Relaxed structures: Ta2NbCr5N4

One point defect at a time was put into Ta2NbCr5N4: N vacancy (next to 1 Cr, 4 Nb and 1 Ta); N vacancy (next to 5 Cr and 1 Ta); Cr vacancy (site 3 of 5). The perfect cell has 48 atoms. Its lattice was held, and the atoms relaxed.

Ta2NbCr5N4 (P4mm), spin-polarized, relaxed in PBEsol (doubtful):
{"group": "P4mm", "cell": {"a": 2.971, "c": 14.379}, "sites": [["Cr", "1a", 0, 0, 0.1176], ["Cr", "1a", 0, 0, 0.6257], ["Cr", "1a", 0, 0, 0.829], ["Cr", "1b", 0.5, 0.5, 0.2038], ["Cr", "1b", 0.5, 0.5, 0.7124], ["N", "1a", 0, 0, 0.484], ["N", "1a", 0, 0, 0.9762], ["N", "1b", 0.5, 0.5, 0.3455], ["N", "1b", 0.5, 0.5, 0.8423], ["Nb", "1b", 0.5, 0.5, 0.5052], ["Ta", "1a", 0, 0, 0.3247], ["Ta", "1b", 0.5, 0.5, 0.9936]]}

A neutral N vacancy (next to 1 Cr, 4 Nb and 1 Ta) in Ta2NbCr5N4 (P4mm), 48-atom cell, spin-polarized, relaxed in PBEsol (doubtful):
{"group": "I4mm", "cell": {"a": 5.943, "c": 28.757}, "sites": [["Cr", "2a", 0, 0, 0.0852], ["Cr", "2a", 0, 0, 0.1848], ["Cr", "2a", 0, 0, 0.4404], ["Cr", "2a", 0, 0, 0.5854], ["Cr", "2a", 0, 0, 0.6867], ["Cr", "2a", 0, 0, 0.9409], ["Cr", "4b", 0, 0.5, 0.0856], ["Cr", "4b", 0, 0.5, 0.1872], ["Cr", "4b", 0, 0.5, 0.4411], ["Cr", "8c", 0.2491, 0.2491, 0.6444], ["Cr", "8c", 0.2493, 0.2493, 0.8981], ["N", "2a", 0, 0, 0.0116], ["N", "2a", 0, 0, 0.5113], ["N", "2a", 0, 0, 0.7565], ["N", "4b", 0, 0.5, 0.0118], ["N", "4b", 0, 0.5, 0.2581], ["N", "8c", 0.2498, 0.2498, 0.3277], ["N", "8c", 0.25, 0.25, 0.079], ["Nb", "8c", 0.2472, 0.2472, 0.249], ["Ta", "2a", 0, 0, 0.3353], ["Ta", "2a", 0, 0, 0.836], ["Ta", "4b", 0, 0.5, 0.3374], ["Ta", "8c", 0.25, 0.25, 0.0032]]}

A neutral N vacancy (next to 5 Cr and 1 Ta) in Ta2NbCr5N4 (P4mm), 48-atom cell, spin-polarized, relaxed in PBEsol (doubtful):
{"group": "I4mm", "cell": {"a": 5.943, "c": 28.757}, "sites": [["Cr", "2a", 0, 0, 0.1489], ["Cr", "2a", 0, 0, 0.3888], ["Cr", "2a", 0, 0, 0.6483], ["Cr", "2a", 0, 0, 0.8943], ["Cr", "4b", 0, 0.5, 0.1483], ["Cr", "4b", 0, 0.5, 0.3934], ["Cr", "8c", 0.2459, 0.2459, 0.8357], ["Cr", "8c", 0.2493, 0.2493, 0.4365], ["Cr", "8c", 0.2494, 0.2494, 0.6918], ["N", "2a", 0, 0, 0.0777], ["N", "2a", 0, 0, 0.577], ["N", "2a", 0, 0, 0.8296], ["N", "4b", 0, 0.5, 0.0773], ["N", "4b", 0, 0.5, 0.3288], ["N", "8c", 0.2485, 0.2485, 0.2627], ["N", "8c", 0.2498, 0.2498, 0.5075], ["Nb", "2a", 0, 0, 0.4965], ["Nb", "2a", 0, 0, 0.997], ["Nb", "4b", 0, 0.5, 0.4971], ["Ta", "2a", 0, 0, 0.2544], ["Ta", "2a", 0, 0, 0.7545], ["Ta", "4b", 0, 0.5, 0.2533], ["Ta", "8c", 0.2499, 0.2499, 0.5878]]}

A neutral Cr vacancy (site 3 of 5) in Ta2NbCr5N4 (P4mm), 48-atom cell, spin-polarized, relaxed in PBEsol (doubtful):
{"group": "I4mm", "cell": {"a": 5.943, "c": 28.757}, "sites": [["Cr", "2a", 0, 0, 0.1482], ["Cr", "2a", 0, 0, 0.6482], ["Cr", "2a", 0, 0, 0.8943], ["Cr", "4b", 0, 0.5, 0.1482], ["Cr", "4b", 0, 0.5, 0.3949], ["Cr", "8c", 0.2395, 0.2395, 0.3368], ["Cr", "8c", 0.2476, 0.2476, 0.9358], ["Cr", "8c", 0.2499, 0.2499, 0.6912], ["N", "2a", 0, 0, 0.0772], ["N", "2a", 0, 0, 0.3294], ["N", "2a", 0, 0, 0.5768], ["N", "2a", 0, 0, 0.8301], ["N", "4b", 0, 0.5, 0.0771], ["N", "4b", 0, 0.5, 0.3298], ["N", "8c", 0.2493, 0.2493, 0.5073], ["N", "8c", 0.2497, 0.2497, 0.2619], ["Nb", "2a", 0, 0, 0.4959], ["Nb", "2a", 0, 0, 0.9966], ["Nb", "4b", 0, 0.5, 0.4964], ["Ta", "2a", 0, 0, 0.2536], ["Ta", "2a", 0, 0, 0.7549], ["Ta", "4b", 0, 0.5, 0.2538], ["Ta", "8c", 0.2499, 0.2499, 0.5873]]}
